TiAlRu (Pmmm)

TiAlRu was modelled from TiAl2 (Cmmm) by making a 1 + 1 superlattice of Al and Ru (100) planes.

We optimised the atoms and lattice with plane-wave PBEsol in our DFT code, keeping the symmetry. For comparison we relaxed it with the hybrid HSE06 (our DFT code), the machine-learned potential MACE-MPA-0 and r2SCAN (VASP).

Computing times, on virtual CPUs of a shared AMD EPYC server
Method | k-points | One run
PBEsol (our DFT code) | 8×8×3 | 56 s on 1 CPU
r2SCAN (VASP) | 8×8×3 | not given
MS-PBEl (VASP) | 8×8×3 | not given
HSE06 (our DFT code) | 8×8×3 | 54 s on 6 CPUs
MACE-MPA-0 | n/a | under 1 s on 1 CPU
One run is the wall time to compute the 12-atom cell from scratch, at fixed geometry with those k-points, plus any analysis of its bands, orbitals and charges, which differs between methods.

The cell's proportions changed by 34% as it relaxed. A machine-learned potential finds that this structure, once disturbed, distorts and gains at least 32 meV per atom. HSE06 tends to make a metal's bands too wide and its moments too large, so a GGA is often nearer to measurement. The density of states is a broadened average over interpolated bands, and can be 20% or more from the value at the Fermi level itself.

The crystal is orthorhombic (Pmmm). Its primitive cell in extended XYZ format, in Å:
12
Lattice="0 0 3.1309 4.2716 0 0 0 12.7722 0" pbc="T T T"
Ru 0 0 0
Ru 2.136 6.386 0
Ru 2.136 10.627 0
Ru 2.136 2.145 0
Al 0 6.386 1.565
Al 2.136 0 1.565
Al 2.136 4.246 1.565
Al 2.136 8.526 1.565
Ti 0 8.55 0
Ti 0 2.017 1.565
Ti 0 4.222 0
Ti 0 10.755 1.565

At 0 K, PBEsol finds it unstable, with imaginary vibration at the zone centre (down to 109i cm⁻¹).

Property | PBEsol | HSE06 | MACE-MPA-0 | r2SCAN
Formation energy (eV/atom) | −0.523 | −0.671 | −0.548 | −0.594
Volume per atom (Å³) | 14.23 | 14.31 | 14.60 | 14.46
Density of states within 0.4 eV of E_F (states/eV per atom) | 0.75 | 0.44 | n/a | 0.67

It has no band gap in PBEsol, and the states at the Fermi level are mainly Ti d and Ru d. It has none in HSE06 either.